Relaxed structures: Hf2ZrNi

Films of Hf2ZrNi were cut with (001) or (100) faces. Each has the bulk's composition, and bare surfaces. Indices refer to the conventional cell of the ordered crystal (Pnma). The in-plane lattice was held at the bulk's, and all atoms relaxed.

Hf2ZrNi (Pnma), relaxed in PBEsol (VASP):
{"group": "Pnma", "cell": {"a": 5.893, "b": 9.012, "c": 5.712}, "sites": [["Hf", "8d", 0.2026, 0.0539, 0.1382], ["Ni", "4c", 0.1124, 0.75, 0.8894], ["Zr", "4c", 0.0314, 0.25, 0.6635]]}

The (001) surface of Hf2ZrNi (Pnma), 8.6 Å film, relaxed in r2SCAN (VASP):
24
Lattice="5.9655 0 0 0 9.082 0 0 0 20.3041" pbc="T T F"
Hf 4.123 0.308 6.689
Hf 4.123 4.233 6.689
Ni 2.673 2.271 6.984
Zr 5.862 6.812 6.965
Hf 1.123 0.524 7.891
Hf 1.123 4.017 7.891
Zr 2.822 6.812 7.926
Ni 5.113 2.271 7.98
Ni 0.666 6.812 9.379
Hf 4.76 5.008 9.526
Hf 4.76 8.615 9.526
Zr 3.186 2.271 9.693
Zr 0.203 2.271 10.611
Hf 1.777 5.008 10.778
Hf 1.777 8.615 10.778
Ni 3.648 6.812 10.925
Ni 2.13 2.271 12.324
Hf 4.106 0.524 12.413
Hf 4.106 4.017 12.413
Zr 5.805 6.812 12.378
Ni 5.656 2.271 13.32
Zr 2.879 6.812 13.339
Hf 1.141 0.308 13.615
Hf 1.141 4.233 13.615

The (001) surface of Hf2ZrNi (Pnma), 8.6 Å film, relaxed in PBEsol (VASP):
24
Lattice="5.8933 0 0 0 9.012 0 0 0 20.3041" pbc="T T F"
Hf 4.084 0.279 6.697
Hf 4.084 4.227 6.697
Ni 2.649 2.253 6.994
Zr 5.801 6.759 7.004
Hf 1.129 0.506 7.93
Hf 1.129 4 7.93
Ni 5.056 2.253 7.988
Zr 2.793 6.759 7.97
Ni 0.631 6.759 9.408
Hf 4.678 4.949 9.509
Hf 4.678 8.569 9.509
Zr 3.134 2.253 9.699
Zr 0.187 2.253 10.605
Hf 1.731 4.949 10.795
Hf 1.731 8.569 10.795
Ni 3.578 6.759 10.896
Ni 2.109 2.253 12.316
Zr 5.739 6.759 12.335
Hf 4.075 0.506 12.374
Hf 4.075 4 12.374
Ni 5.596 2.253 13.31
Zr 2.854 6.759 13.3
Hf 1.138 0.279 13.607
Hf 1.138 4.227 13.607

The (100) surface of Hf2ZrNi (Pnma), 8.8 Å film, relaxed in r2SCAN (VASP):
24
Lattice="9.082 0 0 0 5.7722 0 0 0 21.4702" pbc="T T F"
Zr 6.812 1.162 6.638
Ni 2.271 2.519 6.947
Hf 5.024 3.61 7.474
Hf 8.599 3.61 7.474
Hf 0.541 0.868 8.126
Hf 4 0.868 8.126
Ni 6.812 5.132 8.38
Zr 2.271 3.681 9.081
Zr 6.812 1.926 9.431
Ni 2.271 0.577 9.922
Hf 5.013 4.848 10.341
Hf 8.61 4.848 10.341
Hf 0.472 1.962 11.13
Hf 4.069 1.962 11.13
Ni 6.812 3.463 11.548
Zr 2.271 4.812 12.04
Zr 6.812 0.795 12.389
Ni 2.271 2.246 13.09
Hf 5.082 3.754 13.344
Hf 8.541 3.754 13.344
Hf 0.483 0.724 13.997
Hf 4.058 0.724 13.997
Ni 6.812 5.405 14.523
Zr 2.271 4.048 14.832

The (100) surface of Hf2ZrNi (Pnma), 8.8 Å film, relaxed in PBEsol (VASP):
24
Lattice="9.012 0 0 0 5.7118 0 0 0 21.4702" pbc="T T F"
Zr 6.759 1.165 6.686
Ni 2.253 2.493 6.969
Hf 4.989 3.563 7.517
Hf 8.529 3.563 7.517
Hf 0.531 0.842 8.128
Hf 3.975 0.842 8.128
Ni 6.759 5.091 8.428
Zr 2.253 3.632 9.096
Zr 6.759 1.921 9.446
Ni 2.253 0.564 9.911
Hf 4.971 4.811 10.356
Hf 8.548 4.811 10.356
Hf 0.465 1.955 11.114
Hf 4.042 1.955 11.114
Ni 6.759 3.42 11.56
Zr 2.253 4.777 12.024
Zr 6.759 0.776 12.374
Ni 2.253 2.235 13.042
Hf 5.037 3.698 13.342
Hf 8.481 3.698 13.342
Hf 0.483 0.707 13.953
Hf 4.023 0.707 13.953
Ni 6.759 5.349 14.501
Zr 2.253 4.02 14.784
